RbGeH3 (P21/m)

RbGeH3 was modelled from RbSiH3 (P21/m) by replacing Si by Ge.

HSE06: hybrid DFT (our DFT code), gave the structure
G0W0@r2SCAN: many-body GW (VASP), at the HSE06 geometry
r2SCAN: meta-GGA DFT (our DFT code), relaxed for itself

Computing times, on virtual CPUs of a shared AMD EPYC server
Method | k-points | One run
HSE06 (our DFT code) | 5×5×4 | 46 s on 2 CPUs
r2SCAN (our DFT code) | 5×5×4 | 33 s on 1 CPU
HISS (our DFT code) | 3×3×2 | 29 s on 1 CPU
G0W0@r2SCAN (VASP) | 3×3×2 | not given
evGW@r2SCAN (VASP) | 3×3×2 | not given
One run is the wall time to compute the 10-atom cell from scratch, at fixed geometry with those k-points, plus any analysis of its bands, orbitals and charges, which differs between methods. Semilocal runs correct the energies, forces and stresses of HISS (our DFT code) for a coarse k-mesh, and a single run's time leaves them out.

The G0W0@r2SCAN gap is rough, as its basis and k-mesh aren't fully converged.

Band gap (eV): HSE06 gives 3.23, G0W0@r2SCAN gives 4.44, r2SCAN gives 2.71
Formation energy (eV/atom): HSE06 gives −0.146, r2SCAN gives −0.192
Volume per atom (Å³): HSE06 gives 19.47, r2SCAN gives 18.90
Harmonic-mean electron mass (m_e): r2SCAN gives 0.627

In our DFT code, PBEsol gives a harmonic-mean electron mass of 0.770 m_e (while in GPAW it gives 0.847 m_e). evGW@r2SCAN tends to overestimate gaps. The self-consistent evGW@r2SCAN in the program VASP gives a band gap of 5.09 eV. Local-orbital LDA in the program SIESTA disagrees on the volume per atom, giving 16.45 Å³. LDA in our DFT code disagrees on the volume per atom, giving 16.47 Å³. The machine-learned potential SevenNet-0 has no result, as it relaxes the crystal to another structure.

At 0 K, HSE06 finds no imaginary vibration at the zone centre.

The crystal is monoclinic (P21/m). Its primitive cell in extended XYZ format, in Å:
10
Lattice="5.0067 0 -0.0809 0 5.6594 0 -2.3433 0 6.9108" pbc="T T T"
H -1.322 1.415 5.794
H 3.985 4.245 1.036
H 0.221 0.256 4.523
H 2.442 5.404 2.307
H 2.442 3.085 2.307
H 0.221 2.574 4.523
Ge 0.271 1.415 5.64
Ge 2.392 4.245 1.19
Rb -0.036 1.415 1.734
Rb 2.699 4.245 5.096